Y2PtAuZn2 (P4mm)

This crystal was derived from YPtZn (I4mm; itself made from YAg2 by substitution) by making a 1 + 1 superlattice of Pt and Au (001) planes.

We optimised the atoms and lattice with plane-wave PBEsol in Quantum ESPRESSO, keeping the symmetry. We then ran r2SCAN+rVV10 (VASP) on the result. For comparison we relaxed it with the machine-learned potential PET-OMAD-S and PW91 (VASP).

Computing times, on virtual CPUs of a shared server
Method | k-points | One run
PBEsol (Quantum ESPRESSO) | 11×11×5 | 1.8 min on 8 CPUs
PW91 (VASP) | 11×11×5 | not given
r2SCAN+rVV10 (VASP) | 11×11×5 | not given
PET-OMAD-S | n/a | under 1 s on 1 CPU
One run is the wall time to compute the 6-atom cell from scratch, at fixed geometry with those k-points, plus any analysis of its bands, orbitals and charges, which differs between methods.

A machine-learned potential finds that this structure, once disturbed, distorts and gains at least 126 meV per atom. The density of states is a broadened average over interpolated bands, and can be 20% or more from the value at the Fermi level itself.

The crystal is tetragonal (P4mm). Its primitive cell in extended XYZ format, in Å:
6
Lattice="3.5363 0 0 0 3.5363 0 0 0 9.1513" pbc="T T T"
Zn 0 0 2.956
Zn 1.768 1.768 7.443
Y 0 0 9.138
Y 1.768 1.768 4.643
Au 1.768 1.768 1.634
Pt 0 0 6.216

Method | Formation energy (eV/atom) | Volume per atom (Å³) | Bulk modulus (GPa) | Density of states within 0.4 eV of E_F (states/eV per atom)
PBEsol | −0.650 | 19.07 | n/a | 0.41
PET-OMAD-S | −0.661 | 19.14 | 96 | n/a
r2SCAN+rVV10 | n/a | n/a | n/a | 0.34
PW91 | −0.684 | 20.17 | n/a | 0.41

It has no band gap in PBEsol.

At 0 K, PET-OMAD-S finds no imaginary vibration in a supercell of 24 atoms.